Relaxed structures: Sn7SiGe8

One point defect at a time was put into Sn7SiGe8: Si-on-Ge antisite (site 1 of 8); Ge vacancy (site 6 of 8); Si-on-Sn antisite (site 1 of 7). The perfect cell has 32 atoms. Its lattice was held, and the atoms relaxed.

A neutral Si-on-Ge antisite (site 1 of 8) in Sn7SiGe8 (P1), 32-atom cell, relaxed in r2SCAN:
32
Lattice="1.8961 -4.2825 -7.1497 -1.896 -4.2823 7.1497 -12.6126 2.1413 -7.1252" pbc="T T T"
Si -6.174 -4.282 -9.25
Sn -9.78 -2.135 -8.873
Ge -3.843 -4.282 -8.57
Ge -7.167 -2.14 -8.362
Ge -11.321 -6.423 -6.771
Ge -11.316 -2.141 -6.766
Ge -3.539 -4.314 -6.072
Sn -7.024 -2.141 -5.664
Sn -10.687 -4.286 -5.385
Sn -0.927 -4.293 -5.417
Sn -10.687 0.004 -5.386
Ge -4.457 -2.141 -5.085
Ge -8.152 -4.286 -4.554
Ge -8.153 0.004 -4.556
Ge -0.468 -2.141 -3.964
Sn -12.456 -4.281 -3.27
Sn -12.438 -0.001 -3.258
Sn -4.506 -6.424 -2.436
Sn -4.509 -2.141 -2.4
Si -8.068 -4.283 -2.099
Sn -1.758 -6.422 -1.678
Sn -11.671 -2.147 -1.72
Sn -1.757 -2.143 -1.675
Ge -5.738 -4.283 -1.42
Ge -9.056 -2.143 -1.21
Ge -1.091 -4.283 -0.281
Ge -1.095 -0.001 -0.285
Ge -5.436 -4.251 1.077
Sn -8.893 -2.141 1.489
Sn -2.825 -4.273 1.733
Si -6.361 -2.141 2.052
Ge -2.341 -2.142 3.2

A neutral Si-on-Ge antisite (site 1 of 8) in Sn7SiGe8 (P1), 32-atom cell, relaxed in PBEsol:
32
Lattice="1.8865 -4.2749 -7.1269 -1.8864 -4.2748 7.1268 -12.5741 2.1375 -7.109" pbc="T T T"
Si -6.166 -4.274 -9.225
Sn -9.743 -2.13 -8.86
Ge -3.841 -4.273 -8.545
Ge -7.137 -2.136 -8.34
Ge -11.279 -6.411 -6.756
Ge -11.272 -2.138 -6.751
Ge -3.534 -4.307 -6.054
Sn -6.996 -2.137 -5.648
Sn -10.648 -4.278 -5.371
Sn -0.929 -4.287 -5.406
Sn -10.648 0.005 -5.374
Ge -4.431 -2.137 -5.065
Ge -8.119 -4.278 -4.543
Ge -8.12 0.004 -4.545
Ge -0.49 -2.138 -3.955
Sn -12.43 -4.273 -3.27
Sn -12.408 -0.001 -3.257
Sn -4.498 -6.412 -2.428
Sn -4.501 -2.137 -2.388
Si -8.049 -4.276 -2.097
Sn -1.762 -6.411 -1.665
Sn -11.624 -2.144 -1.729
Sn -1.76 -2.14 -1.661
Ge -5.725 -4.275 -1.419
Ge -9.015 -2.139 -1.211
Ge -1.082 -4.276 -0.279
Ge -1.087 0 -0.284
Ge -5.422 -4.242 1.072
Sn -8.858 -2.137 1.481
Sn -2.818 -4.265 1.72
Si -6.33 -2.137 2.047
Ge -2.348 -2.139 3.188

A neutral Ge vacancy (site 6 of 8) in Sn7SiGe8 (P1), 32-atom cell, relaxed in r2SCAN:
31
Lattice="1.8961 -4.2825 -7.1497 -1.896 -4.2823 7.1497 -12.6126 2.1413 -7.1252" pbc="T T T"
Sn -10.524 -4.22 -10.398
Si -6.096 -4.191 -9.267
Sn -9.653 -2.057 -8.865
Ge -6.977 -1.967 -8.435
Ge -11.287 -2.118 -6.8
Ge -3.569 -4.328 -6.092
Sn -6.96 -6.362 -5.695
Sn -6.959 -2.075 -5.734
Sn -10.718 -4.281 -5.411
Sn -0.958 -4.313 -5.416
Sn -10.663 0.013 -5.383
Ge -4.427 -2.193 -4.995
Ge -8.142 -4.204 -4.635
Ge -8.115 0.06 -4.588
Ge -0.44 -6.429 -3.91
Ge -0.552 -2.201 -3.877
Sn -12.507 -4.259 -3.282
Sn -4.625 -6.21 -2.298
Sn -4.916 -2.66 -2.27
Si -7.806 -4.06 -2.203
Sn -1.826 -6.466 -1.668
Sn -11.646 -2.126 -1.72
Sn -1.978 -2.281 -1.634
Ge -5.653 -0.066 -1.46
Ge -9.005 -2.043 -1.252
Ge -1.17 -0.084 -0.318
Ge -1.087 -4.356 -0.234
Ge -13.264 -2.163 0.349
Ge -5.402 -4.344 0.993
Sn -2.827 -4.317 1.803
Ge -6.301 -2.192 2.114

A neutral Ge vacancy (site 6 of 8) in Sn7SiGe8 (P1), 32-atom cell, relaxed in PBEsol:
31
Lattice="1.8865 -4.2749 -7.1269 -1.8864 -4.2748 7.1268 -12.5741 2.1375 -7.109" pbc="T T T"
Sn -10.51 -4.209 -10.36
Si -6.081 -4.193 -9.243
Sn -9.575 -2.041 -8.838
Ge -6.899 -1.964 -8.401
Ge -11.244 -2.11 -6.795
Ge -3.591 -4.309 -6.077
Sn -6.922 -6.344 -5.679
Sn -6.91 -2.072 -5.703
Sn -10.669 -4.271 -5.396
Sn -0.977 -4.295 -5.427
Sn -10.619 0.014 -5.361
Ge -4.377 -2.179 -4.929
Ge -8.094 -4.196 -4.611
Ge -8.07 0.061 -4.577
Ge -0.458 -6.401 -3.908
Ge -0.591 -2.184 -3.878
Sn -12.499 -4.261 -3.292
Sn -4.661 -6.171 -2.281
Si -7.733 -4.058 -2.185
Sn -4.978 -2.758 -2.196
Sn -1.854 -6.441 -1.67
Sn -11.587 -2.137 -1.718
Sn -2.024 -2.272 -1.636
Ge -5.625 -0.089 -1.467
Ge -8.947 -2.052 -1.252
Ge -1.171 -0.078 -0.339
Ge -1.078 -4.339 -0.247
Ge -13.224 -2.161 0.341
Ge -5.401 -4.324 0.92
Sn -2.832 -4.293 1.767
Ge -6.251 -2.191 2.113

A neutral Si-on-Sn antisite (site 1 of 7) in Sn7SiGe8 (P1), 32-atom cell, relaxed in r2SCAN:
32
Lattice="1.8961 -4.2825 -7.1497 -1.896 -4.2823 7.1497 -12.6126 2.1413 -7.1252" pbc="T T T"
Si -6.162 -4.263 -9.252
Sn -9.773 -2.133 -8.88
Ge -3.839 -4.276 -8.562
Ge -7.157 -2.14 -8.362
Ge 0.76 -4.28 -7.44
Ge -11.364 -6.42 -6.779
Ge -11.298 -2.142 -6.756
Ge -3.572 -4.303 -6.071
Sn -7.02 -2.14 -5.669
Sn -10.649 -4.307 -5.398
Sn -0.95 -4.302 -5.405
Sn -10.649 0.027 -5.403
Ge -4.46 -2.142 -5.082
Ge -8.079 -4.395 -4.613
Ge -8.081 0.114 -4.614
Ge -0.456 -2.138 -3.97
Sn -12.43 -4.267 -3.278
Sn -12.397 -0.015 -3.261
Sn -4.526 -6.421 -2.427
Sn -4.51 -2.144 -2.395
Si -8.061 -4.301 -2.101
Sn -1.763 -6.415 -1.693
Sn -11.651 -2.15 -1.685
Sn -1.751 -2.151 -1.679
Ge -5.741 -4.288 -1.415
Ge -9.037 -2.141 -1.076
Ge -1.09 -4.286 -0.27
Ge -5.47 -4.262 1.075
Si -8.925 -2.143 1.49
Sn -2.846 -4.264 1.736
Ge -6.542 -2.14 2.027
Ge -2.31 -2.147 3.203

A neutral Si-on-Sn antisite (site 1 of 7) in Sn7SiGe8 (P1), 32-atom cell, relaxed in PBEsol:
32
Lattice="1.8865 -4.2749 -7.1269 -1.8864 -4.2748 7.1268 -12.5741 2.1375 -7.109" pbc="T T T"
Si -6.149 -4.254 -9.226
Sn -9.746 -2.128 -8.859
Ge -3.831 -4.268 -8.538
Ge -7.138 -2.133 -8.344
Ge 0.756 -4.272 -7.419
Ge -11.326 -6.406 -6.759
Ge -11.255 -2.137 -6.733
Ge -3.565 -4.297 -6.052
Sn -6.995 -2.137 -5.656
Si -7.005 -6.412 -5.646
Sn -10.611 -4.299 -5.384
Sn -0.952 -4.297 -5.395
Sn -10.614 0.03 -5.388
Ge -4.44 -2.137 -5.064
Ge -8.051 -4.388 -4.601
Ge -8.052 0.115 -4.604
Ge -0.477 -2.133 -3.965
Sn -12.402 -4.263 -3.282
Sn -12.36 -0.021 -3.254
Sn -4.512 -6.409 -2.422
Sn -4.494 -2.14 -2.386
Si -8.034 -4.293 -2.099
Sn -1.761 -6.401 -1.686
Sn -11.611 -2.156 -1.686
Sn -1.749 -2.15 -1.67
Ge -5.722 -4.281 -1.412
Ge -9.005 -2.14 -1.078
Ge -1.08 -4.278 -0.266
Ge -5.453 -4.252 1.07
Sn -2.84 -4.253 1.721
Ge -6.516 -2.137 2.02
Ge -2.308 -2.143 3.191
